Relaxed structures: Cd8SSe7

Shear strain was applied to Cd8SSe7 between [100] and [001]. The strain is the decrease of the right angle between them, in hundredths of a radian. Indices refer to the conventional cell of the ordered crystal (Pm). On the hexagonal axes of the simpler crystal in which S and Se aren't told apart, [001] is of the type <10-10> and [100] is of the type <0001>. Only the atoms relaxed in the strained cells.

Cd8SSe7 (Pm), relaxed in PBEsol (VASP):
{"group": "Pm", "cell": {"a": 6.993, "b": 4.285, "c": 14.842, "beta": 90.02}, "sites": [["Cd", "1a", 0.0015, 0, 0.6653], ["Cd", "1a", 0.0022, 0, 0.1684], ["Cd", "1a", 0.5025, 0, 0.8313], ["Cd", "1a", 0.5025, 0, 0.3398], ["Cd", "1b", 0.0013, 0.5, 0.9166], ["Cd", "1b", 0.5028, 0.5, 0.0854], ["Cd", "1b", 0.5028, 0.5, 0.5768], ["Cd", "1b", 0.9839, 0.5, 0.4162], ["S", "1b", 0.6208, 0.5, 0.4153], ["Se", "1a", 0.1233, 0, 0.3363], ["Se", "1a", 0.1255, 0, 0.8324], ["Se", "1a", 0.6242, 0, 0.6631], ["Se", "1a", 0.6248, 0, 0.1712], ["Se", "1b", 0.1249, 0.5, 0.5808], ["Se", "1b", 0.1257, 0.5, 0.0839], ["Se", "1b", 0.6246, 0.5, 0.9172]]}

Cd8SSe7 (Pm), +2.25% shear strain between [100] and [001], relaxed in PBEsol (VASP):
{"group": "Pm", "cell": {"a": 6.993, "b": 4.285, "c": 14.843, "beta": 91.27}, "sites": [["Cd", "1a", 0.0016, 0, 0.3342], ["Cd", "1a", 0.0021, 0, 0.831], ["Cd", "1a", 0.5025, 0, 0.6596], ["Cd", "1a", 0.5025, 0, 0.1681], ["Cd", "1b", 0.0014, 0.5, 0.0828], ["Cd", "1b", 0.5026, 0.5, 0.914], ["Cd", "1b", 0.5028, 0.5, 0.4225], ["Cd", "1b", 0.9837, 0.5, 0.5832], ["S", "1b", 0.6208, 0.5, 0.5851], ["Se", "1a", 0.1234, 0, 0.6643], ["Se", "1a", 0.1256, 0, 0.1682], ["Se", "1a", 0.6245, 0, 0.3375], ["Se", "1a", 0.6246, 0, 0.8293], ["Se", "1b", 0.1249, 0.5, 0.4199], ["Se", "1b", 0.1256, 0.5, 0.9167], ["Se", "1b", 0.6246, 0.5, 0.0834]]}

Cd8SSe7 (Pm), +4.5% shear strain between [100] and [001], relaxed in PBEsol (VASP):
{"group": "Pm", "cell": {"a": 6.994, "b": 4.285, "c": 14.846, "beta": 92.56}, "sites": [["Cd", "1a", 0.0018, 0, 0.3336], ["Cd", "1a", 0.0019, 0, 0.8304], ["Cd", "1a", 0.5025, 0, 0.6591], ["Cd", "1a", 0.5025, 0, 0.1676], ["Cd", "1b", 0.0013, 0.5, 0.0821], ["Cd", "1b", 0.5024, 0.5, 0.9136], ["Cd", "1b", 0.5028, 0.5, 0.4219], ["Cd", "1b", 0.9836, 0.5, 0.5826], ["S", "1b", 0.6208, 0.5, 0.5857], ["Se", "1a", 0.1235, 0, 0.6649], ["Se", "1a", 0.1257, 0, 0.1687], ["Se", "1a", 0.6244, 0, 0.83], ["Se", "1a", 0.6247, 0, 0.3381], ["Se", "1b", 0.1248, 0.5, 0.4205], ["Se", "1b", 0.1256, 0.5, 0.9172], ["Se", "1b", 0.6246, 0.5, 0.0841]]}

Cd8SSe7 (Pm), +6.75% shear strain between [100] and [001], relaxed in PBEsol (VASP):
{"group": "Pm", "cell": {"a": 6.997, "b": 4.285, "c": 14.85, "beta": 93.85}, "sites": [["Cd", "1a", 0.0016, 0, 0.8297], ["Cd", "1a", 0.0019, 0, 0.3328], ["Cd", "1a", 0.5024, 0, 0.6586], ["Cd", "1a", 0.5026, 0, 0.1672], ["Cd", "1b", 0.0013, 0.5, 0.0814], ["Cd", "1b", 0.5023, 0.5, 0.9132], ["Cd", "1b", 0.5026, 0.5, 0.4213], ["Cd", "1b", 0.9834, 0.5, 0.5819], ["S", "1b", 0.6209, 0.5, 0.5863], ["Se", "1a", 0.1236, 0, 0.6653], ["Se", "1a", 0.1258, 0, 0.1691], ["Se", "1a", 0.6242, 0, 0.8307], ["Se", "1a", 0.6251, 0, 0.3389], ["Se", "1b", 0.1248, 0.5, 0.4209], ["Se", "1b", 0.1258, 0.5, 0.9176], ["Se", "1b", 0.6249, 0.5, 0.0849]]}
